Relaxed structures: In2AlN3

Films of In2AlN3 with (100) faces were cut to different thicknesses. Each has the bulk's composition, and bare surfaces. Indices refer to the conventional cell of the ordered crystal (I-4m2). The in-plane lattice was held at the bulk's, and all atoms relaxed.

In2AlN3 (I-4m2), relaxed in HSE06 (VASP):
{"group": "I-4m2", "cell": {"a": 3.367, "c": 14.394}, "sites": [["Al", "2b", 0, 0, 0.5], ["In", "4e", 0, 0, 0.1586], ["N", "2d", 0, 0.5, 0.75], ["N", "4f", 0, 0.5, 0.0663]]}

The (100) surface of In2AlN3 (I-4m2), 5.1 Å film, relaxed in HSE06 (VASP):
18
Lattice="3.3666 0 0 0 14.3936 0 0 0 16.3709" pbc="T T F"
N 0 10.759 6.387
N 0 0.808 6.494
In 1.683 5.072 6.641
N 0 6.2 6.563
In 1.683 9.625 6.581
Al 1.683 0.115 6.739
In 0 2.222 8.185
N 1.683 3.529 8.185
Al 0 7.204 8.185
N 1.683 8.137 8.185
In 0 12.002 8.185
N 1.683 13.3 8.185
Al 1.683 0.115 9.631
In 1.683 5.072 9.73
N 0 6.2 9.808
In 1.683 9.625 9.79
N 0 0.808 9.877
N 0 10.759 9.984

The (100) surface of In2AlN3 (I-4m2), 5.1 Å film, relaxed in PBEsol (GPAW):
18
Lattice="3.3698 0 0 0 14.3836 0 0 0 16.3709" pbc="T T F"
N 0 10.771 6.353
N 0 0.817 6.475
N 0 6.203 6.542
In 1.685 5.063 6.646
In 1.685 9.627 6.582
Al 1.685 0.107 6.732
In 0 2.208 8.185
N 1.685 3.514 8.185
Al 0 7.196 8.185
N 1.685 8.139 8.185
In 0 11.972 8.185
N 1.685 13.269 8.185
Al 1.685 0.107 9.639
In 1.685 5.063 9.725
N 0 6.203 9.829
In 1.685 9.627 9.789
N 0 0.817 9.896
N 0 10.771 10.018

The (100) surface of In2AlN3 (I-4m2), 5.1 Å film, relaxed in r2SCAN (VASP):
18
Lattice="3.3709 0 0 0 14.4599 0 0 0 16.3709" pbc="T T F"
N 0 10.821 6.367
N 0 0.801 6.488
In 1.685 5.094 6.633
N 0 6.244 6.56
In 1.685 9.666 6.57
Al 1.685 0.108 6.735
In 0 2.225 8.185
N 1.685 3.543 8.185
Al 0 7.241 8.185
N 1.685 8.173 8.185
In 0 12.05 8.185
N 1.685 13.362 8.185
Al 1.685 0.108 9.636
In 1.685 5.094 9.737
N 0 6.244 9.811
In 1.685 9.666 9.801
N 0 0.801 9.883
N 0 10.821 10.004

The (100) surface of In2AlN3 (I-4m2), 6.7 Å film, relaxed in HSE06 (VASP):
24
Lattice="3.3666 0 0 0 14.3936 0 0 0 18.0564" pbc="T T F"
N 0 0.712 6.393
N 0 10.633 6.464
Al 1.683 0.046 6.706
In 1.683 5.284 6.697
N 0 6.425 6.661
In 1.683 9.501 6.755
In 0 2.304 7.853
N 1.683 3.604 7.984
In 0 11.966 8.112
N 1.683 13.276 8.166
Al 0 7.239 8.352
N 1.683 8.174 8.423
N 0 0.977 9.633
Al 1.683 0.042 9.704
In 1.683 4.769 9.944
N 0 6.079 9.89
N 0 10.801 10.073
In 1.683 9.501 10.203
In 0 2.305 11.301
Al 0 7.243 11.351
In 0 12.481 11.359
N 1.683 13.622 11.395
N 1.683 3.436 11.592
N 1.683 7.909 11.664

The (100) surface of In2AlN3 (I-4m2), 6.7 Å film, relaxed in PBEsol (GPAW):
24
Lattice="3.3698 0 0 0 14.3836 0 0 0 18.0564" pbc="T T F"
N 0 0.721 6.359
N 0 10.622 6.444
Al 1.685 0.036 6.684
In 1.685 5.301 6.7
N 0 6.456 6.654
In 1.685 9.481 6.772
In 0 2.306 7.823
N 1.685 3.605 7.969
In 0 11.931 8.119
N 1.685 13.243 8.15
Al 0 7.235 8.377
N 1.685 8.172 8.458
N 0 0.98 9.598
Al 1.685 0.043 9.679
In 1.685 4.739 9.937
N 0 6.051 9.906
N 0 10.797 10.087
In 1.685 9.498 10.233
In 0 2.29 11.284
Al 0 7.227 11.373
In 0 12.493 11.357
N 1.685 13.648 11.402
N 1.685 3.43 11.612
N 1.685 7.913 11.698

The (100) surface of In2AlN3 (I-4m2), 6.7 Å film, relaxed in r2SCAN (VASP):
24
Lattice="3.3709 0 0 0 14.4599 0 0 0 18.0564" pbc="T T F"
N 0 0.7 6.375
N 0 10.684 6.451
Al 1.685 0.035 6.689
In 1.685 5.32 6.682
N 0 6.483 6.667
In 1.685 9.531 6.757
In 0 2.314 7.826
N 1.685 3.626 7.969
In 0 12.013 8.114
N 1.685 13.339 8.158
Al 0 7.276 8.369
N 1.685 8.208 8.444
N 0 0.978 9.612
Al 1.685 0.046 9.688
In 1.685 4.783 9.942
N 0 6.109 9.899
N 0 10.856 10.088
In 1.685 9.544 10.23
In 0 2.301 11.299
Al 0 7.265 11.367
In 0 12.55 11.374
N 1.685 13.713 11.389
N 1.685 3.454 11.605
N 1.685 7.93 11.681

The (100) surface of In2AlN3 (I-4m2), 8.4 Å film, relaxed in HSE06 (VASP):
30
Lattice="3.3666 0 0 0 14.3936 0 0 0 19.7418" pbc="T T F"
N 0 10.771 6.377
N 0 0.792 6.498
N 0 6.227 6.608
In 1.683 9.634 6.612
In 1.683 5.111 6.671
Al 1.683 0.13 6.795
In 0 2.244 8.103
N 1.683 3.553 8.126
In 0 12.05 8.106
Al 0 7.207 8.209
N 1.683 8.148 8.172
N 1.683 13.353 8.246
N 0 0.959 9.871
In 1.683 4.864 9.871
N 0 6.212 9.871
In 1.683 9.493 9.871
N 0 10.787 9.871
Al 1.683 14.355 9.871
Al 0 7.207 11.532
N 1.683 13.353 11.496
In 0 2.244 11.639
N 1.683 3.553 11.616
N 1.683 8.148 11.57
In 0 12.05 11.635
Al 1.683 0.13 12.947
In 1.683 5.111 13.071
N 0 6.227 13.134
In 1.683 9.634 13.13
N 0 0.792 13.244
N 0 10.771 13.365

The (100) surface of In2AlN3 (I-4m2), 8.4 Å film, relaxed in PBEsol (GPAW):
30
Lattice="3.3698 0 0 0 14.3836 0 0 0 19.7418" pbc="T T F"
N 0 10.784 6.346
N 0 0.813 6.474
N 0 6.227 6.583
In 1.685 9.641 6.623
In 1.685 5.101 6.672
Al 1.685 0.134 6.782
In 0 2.236 8.103
N 1.685 3.543 8.129
In 0 12.032 8.103
Al 0 7.195 8.205
N 1.685 8.143 8.17
N 1.685 13.332 8.238
N 0 0.951 9.871
In 1.685 4.852 9.871
N 0 6.199 9.871
In 1.685 9.486 9.871
N 0 10.778 9.871
Al 1.685 14.339 9.871
Al 0 7.195 11.537
N 1.685 13.332 11.503
In 0 2.236 11.638
N 1.685 3.543 11.613
N 1.685 8.143 11.571
In 0 12.032 11.639
Al 1.685 0.134 12.959
In 1.685 5.101 13.07
In 1.685 9.641 13.119
N 0 6.227 13.159
N 0 0.813 13.268
N 0 10.784 13.396

The (100) surface of In2AlN3 (I-4m2), 8.4 Å film, relaxed in r2SCAN (VASP):
30
Lattice="3.3709 0 0 0 14.4599 0 0 0 19.7418" pbc="T T F"
N 0 10.833 6.356
N 0 0.788 6.489
N 0 6.266 6.601
In 1.685 9.676 6.603
In 1.685 5.13 6.655
Al 1.685 0.127 6.788
In 0 2.249 8.099
N 1.685 3.569 8.124
In 0 12.105 8.1
Al 0 7.241 8.206
N 1.685 8.18 8.17
N 1.685 13.42 8.243
N 0 0.95 9.871
In 1.685 4.891 9.871
N 0 6.253 9.871
In 1.685 9.538 9.871
N 0 10.841 9.871
Al 1.685 14.417 9.871
Al 0 7.241 11.536
N 1.685 13.42 11.498
In 0 2.249 11.642
N 1.685 3.569 11.618
N 1.685 8.18 11.572
In 0 12.105 11.642
Al 1.685 0.127 12.954
In 1.685 5.13 13.087
N 0 6.266 13.141
In 1.685 9.676 13.139
N 0 0.788 13.253
N 0 10.833 13.386

The (100) surface of In2AlN3 (I-4m2), 10.1 Å film, relaxed in HSE06 (VASP):
36
Lattice="3.3666 0 0 0 14.3936 0 0 0 21.4273" pbc="T T F"
N 0 10.758 6.388
N 0 0.752 6.492
N 0 6.278 6.625
In 1.683 9.621 6.637
In 1.683 5.159 6.666
Al 1.683 0.096 6.804
In 0 2.262 8.038
N 1.683 3.572 8.083
In 0 12.032 8.109
Al 0 7.233 8.241
N 1.683 8.168 8.213
N 1.683 13.328 8.264
N 0 0.95 9.811
In 1.683 4.889 9.866
N 0 6.227 9.888
In 1.683 9.475 9.945
N 0 10.779 9.894
Al 1.683 14.364 9.872
In 0 2.278 11.483
N 1.683 3.582 11.533
N 1.683 13.424 11.54
Al 0 7.168 11.555
N 1.683 8.147 11.617
In 0 12.086 11.562
Al 1.683 0.036 13.186
N 0 0.972 13.214
N 0 6.131 13.163
In 1.683 4.835 13.319
N 0 10.769 13.344
In 1.683 9.459 13.39
Al 0 7.293 14.624
In 0 2.424 14.79
In 0 12.356 14.761
N 1.683 13.474 14.802
N 1.683 7.949 14.936
N 1.683 3.561 15.039

The (100) surface of In2AlN3 (I-4m2), 10.1 Å film, relaxed in PBEsol (GPAW):
36
Lattice="3.3698 0 0 0 14.3836 0 0 0 21.4273" pbc="T T F"
N 0 10.77 6.357
N 0 0.772 6.465
N 0 6.284 6.599
In 1.685 9.626 6.647
In 1.685 5.153 6.662
Al 1.685 0.099 6.789
In 0 2.257 8.034
N 1.685 3.564 8.081
In 0 12.013 8.107
Al 0 7.225 8.237
N 1.685 8.165 8.215
N 1.685 13.307 8.255
N 0 0.945 9.807
In 1.685 4.877 9.857
N 0 6.213 9.886
In 1.685 9.468 9.95
N 0 10.769 9.895
Al 1.685 14.348 9.869
In 0 2.276 11.478
N 1.685 3.577 11.533
N 1.685 13.405 11.542
Al 0 7.157 11.558
N 1.685 8.137 11.62
In 0 12.068 11.57
Al 1.685 0.033 13.19
N 0 0.973 13.213
N 0 6.116 13.172
In 1.685 4.821 13.32
N 0 10.756 13.346
In 1.685 9.449 13.394
Al 0 7.291 14.638
In 0 2.434 14.78
In 0 12.345 14.766
N 1.685 13.476 14.828
N 1.685 7.964 14.962
N 1.685 3.578 15.07

The (100) surface of In2AlN3 (I-4m2), 10.1 Å film, relaxed in r2SCAN (VASP):
36
Lattice="3.3709 0 0 0 14.4599 0 0 0 21.4273" pbc="T T F"
N 0 10.814 6.367
N 0 0.745 6.478
In 1.685 5.184 6.646
N 0 6.324 6.621
In 1.685 9.657 6.629
Al 1.685 0.09 6.792
In 0 2.269 8.024
N 1.685 3.59 8.073
In 0 12.083 8.101
Al 0 7.269 8.243
N 1.685 8.201 8.218
N 1.685 13.393 8.258
N 0 0.944 9.804
In 1.685 4.915 9.859
N 0 6.266 9.889
N 0 10.831 9.896
Al 1.685 14.428 9.867
In 1.685 9.519 9.952
In 0 2.289 11.475
N 1.685 3.601 11.531
N 1.685 13.496 11.538
Al 0 7.198 11.561
N 1.685 8.174 11.624
In 0 12.145 11.569
Al 1.685 0.039 13.184
N 0 0.971 13.209
N 0 6.163 13.169
In 1.685 4.853 13.326
In 1.685 9.499 13.403
N 0 10.82 13.355
Al 0 7.32 14.635
In 0 2.427 14.798
In 0 12.414 14.781
N 1.685 13.554 14.806
N 1.685 7.975 14.95
N 1.685 3.584 15.061
